Relaxed structures: PbS

In PbS, one Pb atom in 18 was replaced by In, Sn or Bi. All runs used one cell of 36 atoms, in which the atoms and the lattice relaxed.

In substituting for Pb in PbS (P63/mmc), 1 in 18, relaxed in r2SCAN (VASP):
{"group": "R-3m", "cell": {"a": 12.312, "c": 22.071}, "sites": [["In", "3a", 0, 0, 0], ["Pb", "3b", 0, 0, 0.5], ["Pb", "6c", 0, 0, 0.1658], ["Pb", "6c", 0, 0, 0.3282], ["Pb", "18f", 0, 0.3284, 0], ["Pb", "18g", 0, 0.3336, 0.5], ["S", "18h", 0.1038, 0.2075, 0.9293], ["S", "18h", 0.1038, 0.5519, 0.2449], ["S", "18h", 0.107, 0.2141, 0.2467]]}

In substituting for Pb in PbS (P63/mmc), 1 in 18, relaxed in PBEsol (VASP):
{"group": "R-3m", "cell": {"a": 12.149, "c": 21.766}, "sites": [["In", "3a", 0, 0, 0], ["Pb", "3b", 0, 0, 0.5], ["Pb", "6c", 0, 0, 0.1661], ["Pb", "6c", 0, 0, 0.3317], ["Pb", "18f", 0, 0.3312, 0], ["Pb", "18g", 0, 0.3354, 0.5], ["S", "18h", 0.1041, 0.2083, 0.9264], ["S", "18h", 0.1061, 0.5531, 0.2466], ["S", "18h", 0.1085, 0.2171, 0.2479]]}

Sn substituting for Pb in PbS (P63/mmc), 1 in 18, relaxed in r2SCAN (VASP):
{"group": "R-3m", "cell": {"a": 12.348, "c": 21.994}, "sites": [["Pb", "3b", 0, 0, 0.5], ["Pb", "6c", 0, 0, 0.1658], ["Pb", "6c", 0, 0, 0.3325], ["Pb", "18f", 0, 0.3322, 0], ["Pb", "18g", 0, 0.334, 0.5], ["S", "18h", 0.1096, 0.2192, 0.9185], ["S", "18h", 0.1099, 0.555, 0.2492], ["S", "18h", 0.1106, 0.2211, 0.2497], ["Sn", "3a", 0, 0, 0]]}

Sn substituting for Pb in PbS (P63/mmc), 1 in 18, relaxed in PBEsol (VASP):
{"group": "R-3m", "cell": {"a": 12.187, "c": 21.779}, "sites": [["Pb", "3b", 0, 0, 0.5], ["Pb", "6c", 0, 0, 0.1661], ["Pb", "6c", 0, 0, 0.333], ["Pb", "18f", 0, 0.3325, 0], ["Pb", "18g", 0, 0.3344, 0.5], ["S", "18h", 0.1093, 0.2186, 0.9183], ["S", "18h", 0.1101, 0.5551, 0.2493], ["S", "18h", 0.1108, 0.2216, 0.2499], ["Sn", "3a", 0, 0, 0]]}

Bi substituting for Pb in PbS (P63/mmc), 1 in 18, relaxed in r2SCAN (VASP):
{"group": "R-3m", "cell": {"a": 12.362, "c": 22.038}, "sites": [["Bi", "3a", 0, 0, 0], ["Pb", "3b", 0, 0, 0.5], ["Pb", "6c", 0, 0, 0.1693], ["Pb", "6c", 0, 0, 0.3331], ["Pb", "18f", 0, 0.332, 0], ["Pb", "18g", 0, 0.3331, 0.5], ["S", "18h", 0.1078, 0.5539, 0.2474], ["S", "18h", 0.1086, 0.2172, 0.9236], ["S", "18h", 0.1088, 0.2176, 0.248]]}

Bi substituting for Pb in PbS (P63/mmc), 1 in 18, relaxed in PBEsol (VASP):
{"group": "R-3m", "cell": {"a": 12.201, "c": 21.806}, "sites": [["Bi", "3a", 0, 0, 0], ["Pb", "3b", 0, 0, 0.5], ["Pb", "6c", 0, 0, 0.1687], ["Pb", "6c", 0, 0, 0.3339], ["Pb", "18f", 0, 0.3334, 0], ["Pb", "18g", 0, 0.3336, 0.5], ["S", "18h", 0.1082, 0.2164, 0.9216], ["S", "18h", 0.1087, 0.5544, 0.2481], ["S", "18h", 0.11, 0.2199, 0.249]]}
